Computed properties of Mg6SiGe3 (Cm)

This crystal was derived from Mg3Si2 (P4/mbm) by replacing 75% of the Si by Ge in an ordered pattern, then rearranging the Ge and Si atoms into a pattern of space group Cm.

Method
VASP relaxed the cell in r2SCAN, with PBE PAW potentials (Mg, Si, Ge_d), a 500 eV cutoff, Gaussian smearing of 0.1 eV. A copy was also relaxed with the machine-learned potential SevenNet-l3i5.

Computing times, on virtual CPUs of a shared Intel Xeon server
Method | k-points | One run
r2SCAN (VASP) | 5×5×5 | not given
r2SCAN (GPAW) | 5×5×5 | 13 min on 8 CPUs
TASK (VASP) | 5×5×5 | not given
SevenNet-l3i5 | n/a | under 1 s on 1 CPU
One run is the wall time to compute the 20-atom cell from scratch, at fixed geometry with those k-points, plus any analysis of its bands, orbitals and charges, which differs between methods.

The density of states is a broadened average over interpolated bands, and can be 20% or more from the value at the Fermi level itself. The k-mesh alone can make changes of about 3% in the density of states, so its trend here is hardly resolved.

Structure
Monoclinic, Cm (No. 8), with a = 13.897 Å, b = 8.074 Å, c = 9.827 Å, β = 135.0°
Mg 2a (0.9979, 0, 0.000), 2a (0.4977, 0, 0.997), 2a (0.4990, 0, 0.499), 2a (0.9994, 0, 0.497), 4b (0.4230, 0.249, 0.674), 4b (0.0718, 0.248, 0.323), 4b (0.2503, 0.249, 0.174), 4b (0.2502, 0.248, 0.823)
Ge 2a (0.6267, 0, 0.876), 2a (0.1219, 0, 0.872), 2a (0.3741, 0, 0.124), 2a (0.2487, 0, 0.376), 2a (0.7481, 0, 0.371), 2a (0.7479, 0, 0.623)
Si 2a (0.8714, 0, 0.121), 2a (0.2488, 0, 0.622)

Properties
Property | r2SCAN | SevenNet-l3i5
Formation energy (eV/atom) | −0.134 | −0.102
Volume per atom (Å³) | 19.49 | 19.95
Bulk modulus (GPa) | n/a | 53
Density of states within 0.4 eV of E_F (states/eV per atom) | 0.27 | n/a

It has no band gap in r2SCAN.

Stability
At 0 K, SevenNet-l3i5 finds no imaginary vibration at the zone centre.